Relaxed structures: Li2ZnTiH8

In Li2ZnTiH8 at 5 GPa, every Ti atom was replaced by Zr, Sn or Hf. Each began in the structure of Li2ZnTiH8, and the atoms and the lattice relaxed at 5 GPa within its symmetry.

Li2ZnTiH8 (P-1), at 5 GPa, relaxed in PBEsol (GPAW):
{"group": "P-1", "cell": {"a": 5.003, "b": 5.417, "c": 6.515, "alpha": 75.86, "beta": 76.21, "gamma": 87.82}, "sites": [["H", "2i", 0.1059, 0.4952, 0.2922], ["H", "2i", 0.1161, 0.9181, 0.6], ["H", "2i", 0.1803, 0.1848, 0.8016], ["H", "2i", 0.2023, 0.6712, 0.9174], ["H", "2i", 0.2416, 0.8875, 0.2173], ["H", "2i", 0.246, 0.5448, 0.528], ["H", "2i", 0.3941, 0.2148, 0.4631], ["H", "2i", 0.414, 0.304, 0.0456], ["Li", "2i", 0.4552, 0.9506, 0.7448], ["Li", "2i", 0.486, 0.4649, 0.7537], ["Ti", "2i", 0.0387, 0.2573, 0.5607], ["Zn", "2i", 0.0954, 0.219, 0.0958]]}

Li2ZnZrH8 (P-1), at 5 GPa, relaxed in PBEsol (GPAW):
{"group": "P-1", "cell": {"a": 5.572, "b": 6.064, "c": 6.225, "alpha": 66.71, "beta": 89.46, "gamma": 84.02}, "sites": [["H", "2i", 0.0212, 0.1546, 0.3207], ["H", "2i", 0.0964, 0.2923, 0.5784], ["H", "2i", 0.1953, 0.5363, 0.958], ["H", "2i", 0.2098, 0.8017, 0.1196], ["H", "2i", 0.2237, 0.215, 0.888], ["H", "2i", 0.2466, 0.6078, 0.5806], ["H", "2i", 0.3793, 0.4141, 0.3163], ["H", "2i", 0.4695, 0.9786, 0.3091], ["Li", "2i", 0.3625, 0.7798, 0.7377], ["Li", "2i", 0.4596, 0.3203, 0.6669], ["Zn", "2i", 0.2103, 0.0517, 0.1712], ["Zr", "2i", 0.0358, 0.5112, 0.2516]]}

Li2ZnSnH8 (P-1), at 5 GPa, relaxed in PBEsol (GPAW):
{"group": "P-1", "cell": {"a": 4.982, "b": 6.35, "c": 6.549, "alpha": 93.3, "beta": 91.1, "gamma": 101.41}, "sites": [["H", "2i", 0.0327, 0.249, 0.7407], ["H", "2i", 0.0922, 0.4537, 0.0943], ["H", "2i", 0.1695, 0.8545, 0.7207], ["H", "2i", 0.2444, 0.5171, 0.476], ["H", "2i", 0.248, 0.0888, 0.0502], ["H", "2i", 0.3407, 0.1371, 0.4262], ["H", "2i", 0.3619, 0.5676, 0.8286], ["H", "2i", 0.4325, 0.7708, 0.2245], ["Li", "2i", 0.1874, 0.7708, 0.0151], ["Li", "2i", 0.2489, 0.8217, 0.4471], ["Sn", "2i", 0.3123, 0.3497, 0.2622], ["Zn", "2i", 0.2557, 0.1094, 0.7926]]}

Li2ZnHfH8 (P-1), at 5 GPa, relaxed in PBEsol (GPAW):
{"group": "P-1", "cell": {"a": 5.049, "b": 5.665, "c": 7.271, "alpha": 76.92, "beta": 69.82, "gamma": 86.67}, "sites": [["H", "2i", 0.0506, 0.4681, 0.2923], ["H", "2i", 0.1486, 0.908, 0.5787], ["H", "2i", 0.1561, 0.7038, 0.9313], ["H", "2i", 0.1951, 0.921, 0.1798], ["H", "2i", 0.2812, 0.546, 0.4511], ["H", "2i", 0.3107, 0.2182, 0.6913], ["H", "2i", 0.3825, 0.2034, 0.3474], ["H", "2i", 0.4268, 0.2912, 0.9782], ["Hf", "2i", 0.0489, 0.2491, 0.5545], ["Li", "2i", 0.3788, 0.5084, 0.7522], ["Li", "2i", 0.4091, 0.9649, 0.8506], ["Zn", "2i", 0.1118, 0.2314, 0.1383]]}
